Cu3NbSe4 (I-42m)

This crystal was derived from Cu3SbSe4 (I-42m) by replacing Sb by Nb.

The geometry is from r2SCAN (VASP, 500 eV cutoff) under symmetry constraints. Single-point runs followed with the hybrid HSE06 (VASP). Values from PBEsol (GPAW) follow a separate relaxation.

Computing times, on virtual CPUs of a shared Intel Xeon server
Method | k-points | One run
r2SCAN (VASP) | 8×8×8 | not given
r2SCAN (GPAW) | 8×8×8 | 7.4 min on 6 CPUs
PBEsol (GPAW) | 8×8×8 | 3.3 min on 4 CPUs
HSE06 (VASP) | 5×5×5 | not given
One run is the wall time to compute the 8-atom cell from scratch, at fixed geometry with those k-points, plus any analysis of its bands, orbitals and charges, which differs between methods.

The crystal is tetragonal (I-42m). Its primitive cell in JSON:
{"lattice_angstrom": [[-2.8019, 2.8019, 5.5521], [2.8019, -2.8019, 5.5521], [2.8019, 2.8019, -5.5521]], "species": ["Cu", "Cu", "Cu", "Se", "Se", "Se", "Se", "Nb"], "fractional": [[0.0, 0.0, 0.0], [0.25, 0.75, 0.5], [0.75, 0.25, 0.5], [0.8784, 0.3755, 0.0], [0.6245, 0.6245, 0.5029], [0.3755, 0.8784, 0.0], [0.1216, 0.1216, 0.4971], [0.5, 0.5, 0.0]]}

Nb has 4 Se at 2.44 Å; Cu has 4 Se at 2.41 to 2.42 Å.

At 0 K, the machine-learned potential PET-OMat-S finds no imaginary vibration in a supercell of 64 atoms.

Band gap (eV): r2SCAN gives 0.33, HSE06 gives 0.93, PBEsol gives 0.15
Formation energy (eV/atom): r2SCAN gives −0.463, PBEsol gives −0.310
Volume per atom (Å³): r2SCAN gives 21.79, PBEsol gives 21.30

In r2SCAN the gap is indirect; the valence edge is mainly Cu d and Se p; the conduction edge is mainly Nb d. VdW-DF2 in the program VASP disagrees on the volume per atom, giving 24.68 Å³.

A sample of this composition has been made, with a cell that fits P-43m (quoted by Salas et al., 2014).